Relaxed structures: MoAl5

The crystal structure of MoAl5 was changed from P321 to P6322 or R-3c. The composition was held, and the atoms and the lattice relaxed within each structure's symmetry.

MoAl5 (P321), relaxed in r2SCAN:
{"group": "P321", "cell": {"a": 4.893, "c": 43.838}, "sites": [["Al", "2c", 0, 0, 0.0487], ["Al", "2c", 0, 0, 0.2501], ["Al", "2c", 0, 0, 0.4516], ["Al", "2d", "1/3", "2/3", 0.1502], ["Al", "2d", "1/3", "2/3", 0.3515], ["Al", "2d", "1/3", "2/3", 0.4486], ["Al", "2d", "1/3", "2/3", 0.6512], ["Al", "2d", "1/3", "2/3", 0.7499], ["Al", "2d", "1/3", "2/3", 0.8499], ["Al", "2d", "1/3", "2/3", 0.9485], ["Al", "3e", 0, 0.6589, 0], ["Al", "3f", 0, 0.3425, 0.5], ["Al", "6g", 0.0055, 0.6721, 0.2002], ["Al", "6g", 0.0068, 0.3321, 0.3004], ["Al", "6g", 0.0076, 0.3341, 0.0999], ["Al", "6g", 0.0092, 0.675, 0.5997], ["Mo", "2c", 0, 0, 0.1496], ["Mo", "2c", 0, 0, 0.351], ["Mo", "2d", "1/3", "2/3", 0.0495], ["Mo", "2d", "1/3", "2/3", 0.2509], ["Mo", "2d", "1/3", "2/3", 0.5497]]}

MoAl5 (P321), relaxed in PBEsol:
{"group": "P321", "cell": {"a": 4.901, "c": 43.758}, "sites": [["Al", "2c", 0, 0, 0.0486], ["Al", "2c", 0, 0, 0.2502], ["Al", "2c", 0, 0, 0.4517], ["Al", "2d", "1/3", "2/3", 0.1502], ["Al", "2d", "1/3", "2/3", 0.3517], ["Al", "2d", "1/3", "2/3", 0.4485], ["Al", "2d", "1/3", "2/3", 0.6513], ["Al", "2d", "1/3", "2/3", 0.7499], ["Al", "2d", "1/3", "2/3", 0.8499], ["Al", "2d", "1/3", "2/3", 0.9484], ["Al", "3e", 0, 0.6575, 0], ["Al", "3f", 0, 0.3442, 0.5], ["Al", "6g", 0.0068, 0.6734, 0.2002], ["Al", "6g", 0.0083, 0.3321, 0.3004], ["Al", "6g", 0.009, 0.334, 0.0999], ["Al", "6g", 0.0108, 0.6767, 0.5997], ["Mo", "2c", 0, 0, 0.1495], ["Mo", "2c", 0, 0, 0.3511], ["Mo", "2d", "1/3", "2/3", 0.0495], ["Mo", "2d", "1/3", "2/3", 0.2509], ["Mo", "2d", "1/3", "2/3", 0.5497]]}

MoAl5 (P321), relaxed in HSE12s:
{"group": "P321", "cell": {"a": 4.897, "c": 43.654}, "sites": [["Al", "2c", 0, 0, 0.0484], ["Al", "2c", 0, 0, 0.2502], ["Al", "2c", 0, 0, 0.4519], ["Al", "2d", "1/3", "2/3", 0.1502], ["Al", "2d", "1/3", "2/3", 0.3519], ["Al", "2d", "1/3", "2/3", 0.4484], ["Al", "2d", "1/3", "2/3", 0.6515], ["Al", "2d", "1/3", "2/3", 0.7499], ["Al", "2d", "1/3", "2/3", 0.8499], ["Al", "2d", "1/3", "2/3", 0.9482], ["Al", "3e", 0, 0.6565, 0], ["Al", "3f", 0, 0.3456, 0.5], ["Al", "6g", 0.0074, 0.674, 0.2002], ["Al", "6g", 0.0093, 0.3321, 0.3004], ["Al", "6g", 0.0099, 0.3339, 0.0999], ["Al", "6g", 0.012, 0.6779, 0.5996], ["Mo", "2c", 0, 0, 0.1495], ["Mo", "2c", 0, 0, 0.3513], ["Mo", "2d", "1/3", "2/3", 0.0494], ["Mo", "2d", "1/3", "2/3", 0.251], ["Mo", "2d", "1/3", "2/3", 0.5496]]}

MoAl5 (P321), relaxed in HSE06:
{"group": "P321", "cell": {"a": 4.906, "c": 43.699}, "sites": [["Al", "2c", 0, 0, 0.0484], ["Al", "2c", 0, 0, 0.2502], ["Al", "2c", 0, 0, 0.4519], ["Al", "2d", "1/3", "2/3", 0.1502], ["Al", "2d", "1/3", "2/3", 0.3519], ["Al", "2d", "1/3", "2/3", 0.4483], ["Al", "2d", "1/3", "2/3", 0.6515], ["Al", "2d", "1/3", "2/3", 0.7499], ["Al", "2d", "1/3", "2/3", 0.8499], ["Al", "2d", "1/3", "2/3", 0.9482], ["Al", "3e", 0, 0.6567, 0], ["Al", "3f", 0, 0.3456, 0.5], ["Al", "6g", 0.0075, 0.6741, 0.2002], ["Al", "6g", 0.0092, 0.332, 0.3004], ["Al", "6g", 0.01, 0.334, 0.0999], ["Al", "6g", 0.0119, 0.6778, 0.5996], ["Mo", "2c", 0, 0, 0.1495], ["Mo", "2c", 0, 0, 0.3513], ["Mo", "2d", "1/3", "2/3", 0.0494], ["Mo", "2d", "1/3", "2/3", 0.251], ["Mo", "2d", "1/3", "2/3", 0.5496]]}

MoAl5 (R-3c), relaxed in HSE12s:
{"group": "R-3c", "cell": {"a": 4.912, "c": 26.057}, "sites": [["Al", "12c", 0, 0, 0.1695], ["Al", "18e", 0, 0.3475, 0.25], ["Mo", "6b", 0, 0, 0]]}
